Hexagonal PbAgBi from first principles

PbAgBi was derived from CaAgBi (P63mc) by replacing Ca by Sr, then replacing Sr by Cd, then replacing Cd by Pb.

Method
The geometry is from r2SCAN (our DFT code, 500 eV cutoff) under symmetry constraints. Values from the hybrid HSE06 (our DFT code), PBEsol (our DFT code) and the machine-learned potential PET-OMAD-S follow a separate relaxation.

Computing times, on virtual CPUs of a shared AMD EPYC server
Method | k-points | One run
r2SCAN (our DFT code) | 9×9×5 | 80 s on 1 CPU
PBEsol (our DFT code) | 9×9×5 | 43 s on 1 CPU
SCAN (VASP) | 9×9×5 | not given
HSE06 (our DFT code) | 9×9×5 | 61 s on 8 CPUs
HISS (our DFT code) | 9×9×5 | 67 s on 8 CPUs
PET-OMAD-S | n/a | under 1 s on 1 CPU
One run is the wall time to compute the 6-atom cell from scratch, at fixed geometry with those k-points, plus any analysis of its bands, orbitals and charges, which differs between methods.

HSE06 tends to make a metal's bands too wide and its moments too large, so a GGA is often nearer to measurement. The density of states is a broadened average over interpolated bands, and can be 20% or more from the value at the Fermi level itself.

Structure
data_PbAgBi
_symmetry_space_group_name_H-M 'P63mc'
_symmetry_Int_Tables_number 186
_cell_length_a 4.903
_cell_length_b 4.903
_cell_length_c 8.175
_cell_angle_alpha 90
_cell_angle_beta 90
_cell_angle_gamma 120
loop_
_atom_site_label
_atom_site_fract_x
_atom_site_fract_y
_atom_site_fract_z
Pb1 0 0 0.0299
Ag1 0.3333 0.6667 0.1628
Bi1 0.6667 0.3333 0.2759

Properties
Property | r2SCAN | HSE06 | PBEsol | PET-OMAD-S
Formation energy (eV/atom) | 0.059 | 0.035 | 0.052 | 0.064
Volume per atom (Å³) | 28.36 | 28.12 | 27.19 | 27.18
Bulk modulus (GPa) | n/a | 46 | 52 | 47
Density of states at E_F (states/eV per atom) | 0.25 | 0.21 | 0.30 | n/a
Shear modulus (GPa) | n/a | 15 | 13 | 10
Debye temperature from elasticity (K) | n/a | 132 | 122 | 111
Highest phonon at Γ (cm⁻¹) | 106 | 106 | 112 | 110

It has no band gap in r2SCAN. It has none in HSE06 or HISS either.

Stability
At 0 K, r2SCAN finds no imaginary vibration at the zone centre, though PET-OMAD-S finds a vibration that is very soft or unstable. In r2SCAN it is unstable against its elements.